Computed properties of Nb3VAu3 (P-6m2)

This crystal was built from Nb4Cu3 (P6/mmm) by replacing Cu by Au, then replacing 25% of the Nb by V in an ordered pattern.

The geometry is from r2SCAN (our DFT code, 500 eV cutoff) under symmetry constraints. Values from PBEsol (our DFT code) and the machine-learned potential PET-OMat-S follow a separate relaxation.

Computing times, on virtual CPUs of a shared AMD EPYC server
Method | k-points | One run
r2SCAN (our DFT code) | 9×9×8 | 3.3 min on 1 CPU
PBEsol (our DFT code) | 9×9×8 | 1.8 min on 1 CPU
r2SCAN (VASP) | 9×9×8 | not given
PET-OMat-S | n/a | under 1 s on 1 CPU
One run is the wall time to compute the 7-atom cell from scratch, at fixed geometry with those k-points, plus any analysis of its bands, orbitals and charges, which differs between methods.

r2SCAN tends to overstate a metal's moments. The density of states is a broadened average over interpolated bands, and can be 20% or more from the value at the Fermi level itself. Bulk Nb3VAu3 was computed with parallel spins. At its relaxed geometry under PBEsol, the lower of two antiparallel starts ends about 20 meV per magnetic atom lower, so the moment, gap and stability given are not the ground state's. That test may not hold for r2SCAN, which finds much larger moments.

The crystal is hexagonal (P-6m2). Its primitive cell in extended XYZ format, in Å:
7
Lattice="5.3183 0 0 -2.6592 4.6058 0 0 0 5.0505" pbc="T T T"
Au 2.659 0 2.525
Au 1.33 2.303 2.525
Au 3.988 2.303 2.525
V 0 3.071 0
Nb 2.659 1.535 0
Nb 0 0 1.162
Nb 0 0 3.888

Formation energy (eV/atom): r2SCAN gives 0.085, PBEsol gives 0.115, PET-OMat-S gives 0.135
Spin moment per atom (μB): r2SCAN gives 0.30, PBEsol gives 0.17
Volume per atom (Å³): r2SCAN gives 17.67, PBEsol gives 17.11, PET-OMat-S gives 17.91
Bulk modulus (GPa): PET-OMat-S gives 160
Density of states within 0.4 eV of E_F (states/eV per atom): r2SCAN gives 0.91, PBEsol gives 1.04

It has no band gap in r2SCAN, and the states at the Fermi level are mainly Nb d and V d.

At 0 K, r2SCAN finds a vibration that is very soft or unstable. In r2SCAN it is unstable against its elements.